Computed properties of FePtMn (Imm2)

This crystal was derived from FePtNi (Imm2; itself made from Ni by substitution) by replacing Ni by Mn.

Structure relaxed by PBE in the program GPAW.

Computing times, on virtual CPUs of a shared server
Method | k-points | One run
PBE (GPAW) | 14×14×14 | 8.5 min on 8 CPUs
One run is the wall time to compute the 3-atom cell from scratch, at fixed geometry with those k-points, plus any analysis of its bands, orbitals and charges, which differs between methods.

The density of states is a broadened average over interpolated bands, and can be 20% or more from the value at the Fermi level itself. The formation energy's elemental references include antiferromagnetic fcc Mn. The Fermi velocity is from interpolated bands, which at times puts it 10 to 20% too low. Bulk FePtMn was computed with parallel spins. At its relaxed geometry under PBE, the lower of two antiparallel starts ends about 70 meV per magnetic atom lower, so the moment, gap and stability given are not the ground state's.

The crystal is orthorhombic (Imm2). Its primitive cell in extended XYZ format, in Å:
3
Lattice="-2.8455 0 0 0 3.3109 0 1.4228 -1.6555 -4.4578" pbc="T T T"
Fe -1.423 1.655 -1.504
Mn 0 0 -2.934
Pt 0 0 -0.02

Property | PBE
Formation energy (eV/atom) | −0.047
Spin moment per atom (μB) | 2.24
Volume per atom (Å³) | 14.00
Density of states at E_F (states/eV per atom) | 0.84
Mean Fermi velocity (10⁵ m/s) | 3.4

It has no band gap in PBE, and the states at the Fermi level are mainly Fe d and Mn d. In Quantum ESPRESSO, PBE gives a density of states at E_F of 0.74 states/eV per atom. The machine-learned potential SevenNet-l3i5 has no result, as it relaxes the parent to another structure.